Computed properties of Zr5Bi3P (P63/mcm)

This crystal was modelled from Zr5Bi3As (P63/mcm; itself made from Zr5Sb3P by substitution) by replacing As by P.

The geometry is from PBE (VASP, 450 eV cutoff) under symmetry constraints. Values from the machine-learned potential MACE-MPA-0 follow a separate relaxation.

Computing times, on virtual CPUs of a shared server
Method | k-points | One run
PBE (VASP) | 5×5×6 | 2.5 min on 12 CPUs
MACE-MPA-0 | n/a | under 1 s on 1 CPU
One run is the wall time to compute the 18-atom cell from scratch, at fixed geometry with those k-points, plus any analysis of its bands, orbitals and charges, which differs between methods.

The density of states is a broadened average over interpolated bands, and can be 20% or more from the value at the Fermi level itself. The formation energy's elemental references include orthorhombic P.

The crystal is hexagonal (P63/mcm). Its primitive cell in extended XYZ format, in Å:
18
Lattice="8.6745 0 0 -4.3373 7.5124 0 0 0 6.2108" pbc="T T T"
P 0 0 3.105
P 0 0 0
Zr 0 5.008 3.105
Zr 4.337 2.504 3.105
Zr 4.337 2.504 0
Zr 0 5.008 0
Zr 6.582 0 1.553
Zr -3.291 5.7 1.553
Zr 1.046 1.812 1.553
Zr 2.092 0 4.658
Zr -1.046 1.812 4.658
Zr 3.291 5.7 4.658
Bi 3.477 0 1.553
Bi -1.739 3.011 1.553
Bi 2.599 4.501 1.553
Bi 5.197 0 4.658
Bi -2.599 4.501 4.658
Bi 1.739 3.011 4.658

Method | Formation energy (eV/atom) | Volume per atom (Å³) | Bulk modulus (GPa) | Density of states within 0.4 eV of E_F (states/eV per atom)
PBE | −0.642 | 22.49 | n/a | 0.61
MACE-MPA-0 | −0.657 | 22.07 | 105 | n/a

It has no band gap in PBE, and the states at the Fermi level are mainly Zr d.

At 0 K, MACE-MPA-0 finds no imaginary vibration in a supercell of 36 atoms.